Crystal record: V4Sn2O9F2 (C2/m)

The starting structure is that of Pb2Ti4O9F2 (C2/m), with Ti replaced by V, and Pb replaced by Sn.

Method
VASP relaxed the atoms and the lattice in PBE+U, with PBE PAW potentials (O, F, V_pv, Sn_d), a 520 eV cutoff, Gaussian smearing of 0.05 eV, U = 3.25 eV on V d and 6×6×6 k-points along the computed cell's own vectors. r2SCAN was run once at that geometry, with no U, from the same starting spins. The spins are collinear and spin–orbit coupling is left out, so no moment has an orbital part. An atom's moment is the part within a sphere round it, so the atoms' moments needn't add up to the cell's. In a test, such moments on V to Ni lay typically 0.2 to 0.4 μB from measured ordered moments. In a test, a search of spin orders like the one below ended with antiparallel spins for three in four known antiferromagnets, and with parallel ones for seven in eight ferromagnets.

Computing times, on virtual CPUs of a shared Intel Xeon server
Method | k-points | Work | Runs | Total CPU time
PBE+U (VASP) | 6×6×6 | 1 cell of 17 atoms, relaxed | 6 | 10 h
r2SCAN (VASP) | 6×6×6 | 1 cell of 17 atoms, fixed geometry | 1 | 3.6 h
A total includes any relaxation, mostly from another method's geometry, and further runs for band edges, spin states, other properties or references, whose cells and meshes can differ.

A machine-learned potential finds that the relaxed structure, once disturbed, distorts and gains about 6 meV per atom or more. The PBE+U formation energy is against the pure elements, each relaxed by the same method but with no U on V. It includes the fitted corrections of Wang et al. (2021) that the Materials Project uses: −0.687 eV for each O, −0.462 eV for each F and −1.700 eV for each V. In a test on known compounds, such values lay typically 0.05 eV per atom from measured enthalpies, and over 0.18 in one case of ten. It doesn't show whether the crystal is stable against other compounds.

Results
Property | Method and value
Net spin moment of the 17-atom cell | PBE+U gives 4.00 μB, r2SCAN gives 4.00 μB
Formation energy | PBE+U gives −2.347 eV/atom
Volume | PBE+U gives 12.66 Å³ per atom

In PBE+U the state given has parallel spins, and a gap at the computed k-points. Its spins started with sizes of 3 μB on V. The crystal was first relaxed from a start with parallel spins, and two other patterns of signs were then tried at that geometry. The first state is the one given. The nearest other had antiparallel spins that cancel, and lay 15 meV per atom of V above it. An order that wasn't tried may lie lower. The relaxation kept the symmetry of the atoms and their starting spins. Any distortions of under 0.02 Å were then averaged out.

Structure
The crystal is monoclinic, C2/m (No. 12), with a = 14.488 Å, b = 3.912 Å, c = 10.259 Å, β = 132.2°. These and the sites are of the conventional cell, and the computed one has 17 atoms.

Element | Site | Position | Spin moment in PBE+U (μB) | Spin moment in r2SCAN (μB)
O | 4i | 0.1928, 0, 0.2479 | −0.04 | −0.06
O | 4i | 0.1567, 0, 0.5915 | −0.03 | −0.04
O | 2b | 0, 1/2, 0 | −0.08 | −0.18
O | 4i | 0.4330, 0, 0.3351 | −0.03 | −0.03
O | 4i | 0.6267, 0, 0.3652 | −0.09 | −0.15
F | 4i | 0.7107, 0, 0.0636 | 0.00 | 0.00
V | 4i | 0.6585, 0, 0.2184 | 1.03 | 1.16
V | 4i | 0.3689, 0, 0.4527 | 1.13 | 1.12
Sn | 4i | 0.0885, 0, 0.8057 | 0.00 | −0.01